Trigonal GaSc3B2N6 from first principles

This crystal was derived from GaAl3B2N6 (P3m1; itself made from AlN by substitution) by replacing Al by Sc.

We optimised the atoms and lattice with plane-wave PBE in Quantum ESPRESSO, keeping the symmetry. We then ran r2SCAN (VASP) on the result. For comparison we relaxed it with the machine-learned potential PET-OMAD-S.

Computing times, on virtual CPUs of a shared server
Method | k-points | One run
PBE (Quantum ESPRESSO) | 9×9×2 | 2.4 min on 6 CPUs
r2SCAN (VASP) | 9×9×2 | not given
PET-OMAD-S | n/a | under 1 s on 1 CPU
One run is the wall time to compute the 12-atom cell from scratch, at fixed geometry with those k-points, plus any analysis of its bands, orbitals and charges, which differs between methods.

A machine-learned potential finds that this structure, once disturbed, distorts and gains at least 369 meV per atom.

The crystal is trigonal (P3m1). Its primitive cell in POSCAR format:
GaSc3B2N6
1.0
3.1937 0 0
-1.5968 2.7658 0
0 0 15.3759
B N Sc Ga
2 6 3 1
Direct
0.6667 0.3333 0.188
0.6667 0.3333 0.5048
0.6667 0.3333 0.2827
0.3333 0.6667 0.1557
0.6667 0.3333 0.6027
0.3333 0.6667 0.4712
0.6667 0.3333 0.9622
0.3333 0.6667 0.7714
0.3333 0.6667 0.3329
0.6667 0.3333 0.8257
0.3333 0.6667 0.0178
0.3333 0.6667 0.6451

Sc has 4 N at 2.00 to 2.13 Å; Ga has 4 N at 1.94 to 1.96 Å; B has 4 N at 1.46 to 1.92 Å.

At 0 K, PET-OMAD-S finds it unstable, with imaginary vibration at the zone centre (down to 149i cm⁻¹).

Method | Band gap (eV) | Formation energy (eV/atom) | Volume per atom (Å³)
PBE | 2.16 | −0.762 | 11.32
PET-OMAD-S | n/a | −0.908 | 10.98
r2SCAN | 2.43 | n/a | n/a

In PBE the gap is indirect; the valence edge is mainly N p; the conduction edge is mainly N s and B s.